Relaxed structures: Cs2BaCdAs2

The Ba and Cd atoms of Cs2BaCdAs2 were arranged in different patterns on the sites that they share. All patterns used one cell of 24 atoms with 8 of these sites, and the atoms and the lattice relaxed.

Cs2BaCdAs2 (P-4m2), relaxed in HSE06 (VASP):
{"group": "P-4m2", "cell": {"a": 5.194, "c": 8.542}, "sites": [["As", "2g", 0, 0.5, 0.198], ["Ba", "1a", 0, 0, 0], ["Cd", "1b", 0.5, 0.5, 0], ["Cs", "2g", 0, 0.5, 0.6401]]}

Cs2BaCdAs2 (C2), relaxed in PBEsol (VASP):
{"group": "C2", "cell": {"a": 14.607, "b": 14.737, "c": 10.933, "beta": 130.6}, "sites": [["As", "4c", 0.0056, 0.1434, 0.2253], ["As", "4c", 0.0326, 0.602, 0.817], ["As", "4c", 0.2014, 0.3847, 0.1747], ["As", "4c", 0.2295, 0.8827, 0.1899], ["Ba", "2a", 0, 0.0149, 0], ["Ba", "2a", 0, 0.7452, 0], ["Ba", "4c", 0.2386, 0.241, 0.9986], ["Cd", "2a", 0, 0.2581, 0], ["Cd", "2a", 0, 0.4971, 0], ["Cd", "4c", 0.2127, 0.4789, 0.9625], ["Cs", "4c", 0.042, 0.8992, 0.3483], ["Cs", "4c", 0.0736, 0.3737, 0.3752], ["Cs", "4c", 0.1838, 0.6193, 0.6274], ["Cs", "4c", 0.2029, 0.1173, 0.6596]]}

Cs2BaCdAs2 (C2), relaxed in r2SCAN (VASP):
{"group": "C2", "cell": {"a": 14.956, "b": 14.997, "c": 11.125, "beta": 130.71}, "sites": [["As", "4c", 0.0141, 0.1478, 0.2301], ["As", "4c", 0.0357, 0.6018, 0.8221], ["As", "4c", 0.1996, 0.3843, 0.1703], ["As", "4c", 0.2241, 0.8823, 0.1786], ["Ba", "2a", 0, 0.0183, 0], ["Ba", "2a", 0, 0.7445, 0], ["Ba", "4c", 0.2334, 0.2378, 0.9947], ["Cd", "2a", 0, 0.2599, 0], ["Cd", "2a", 0, 0.4959, 0], ["Cd", "4c", 0.2026, 0.4739, 0.9526], ["Cs", "4c", 0.0319, 0.9023, 0.3388], ["Cs", "4c", 0.083, 0.3743, 0.3838], ["Cs", "4c", 0.1809, 0.6197, 0.6237], ["Cs", "4c", 0.2033, 0.1164, 0.6598]]}

Cs2BaCdAs2 (Pccm), relaxed in HSE06 (VASP):
{"group": "Pccm", "cell": {"a": 7.499, "b": 8.27, "c": 7.431}, "sites": [["As", "4q", 0.289, 0.1801, 0], ["Ba", "2e", 0, 0, 0.25], ["Cd", "2f", 0.5, 0, 0.25], ["Cs", "4q", 0.2749, 0.3593, 0.5]]}

Cs2BaCdAs2 (Pccm), relaxed in PBEsol (VASP):
{"group": "Pccm", "cell": {"a": 7.395, "b": 8.127, "c": 7.27}, "sites": [["As", "4q", 0.2902, 0.1846, 0], ["Ba", "2e", 0, 0, 0.25], ["Cd", "2f", 0.5, 0, 0.25], ["Cs", "4q", 0.2715, 0.3588, 0.5]]}

Cs2BaCdAs2 (Pccm), relaxed in r2SCAN (VASP):
{"group": "Pccm", "cell": {"a": 7.501, "b": 8.249, "c": 7.409}, "sites": [["As", "4q", 0.2896, 0.1813, 0], ["Ba", "2e", 0, 0, 0.25], ["Cd", "2f", 0.5, 0, 0.25], ["Cs", "4q", 0.2724, 0.3595, 0.5]]}

Cs2BaCdAs2 (I4mm), unstable to distortion according to a learned potential, relaxed in PBEsol (VASP):
{"group": "I4mm", "cell": {"a": 10.266, "c": 16.702}, "sites": [["As", "2a", 0, 0, 0.4133], ["As", "2a", 0, 0, 0.8965], ["As", "4b", 0, 0.5, 0.3921], ["As", "8c", 0.2291, 0.2291, 0.5938], ["Ba", "8d", 0, 0.2619, 0.9984], ["Cd", "8d", 0, 0.232, 0.5067], ["Cs", "2a", 0, 0, 0.1879], ["Cs", "2a", 0, 0, 0.6864], ["Cs", "4b", 0, 0.5, 0.1763], ["Cs", "8c", 0.2462, 0.2462, 0.3208]]}

Cs2BaCdAs2 (I4mm), unstable to distortion according to a learned potential, relaxed in r2SCAN (VASP):
{"group": "I4mm", "cell": {"a": 10.477, "c": 16.981}, "sites": [["As", "2a", 0, 0, 0.4148], ["As", "2a", 0, 0, 0.9035], ["As", "4b", 0, 0.5, 0.3881], ["As", "8c", 0.2289, 0.2289, 0.5915], ["Ba", "8d", 0, 0.2674, 0.9966], ["Cd", "8d", 0, 0.2255, 0.5098], ["Cs", "2a", 0, 0, 0.1832], ["Cs", "2a", 0, 0, 0.6917], ["Cs", "4b", 0, 0.5, 0.1766], ["Cs", "8c", 0.2434, 0.2434, 0.3214]]}
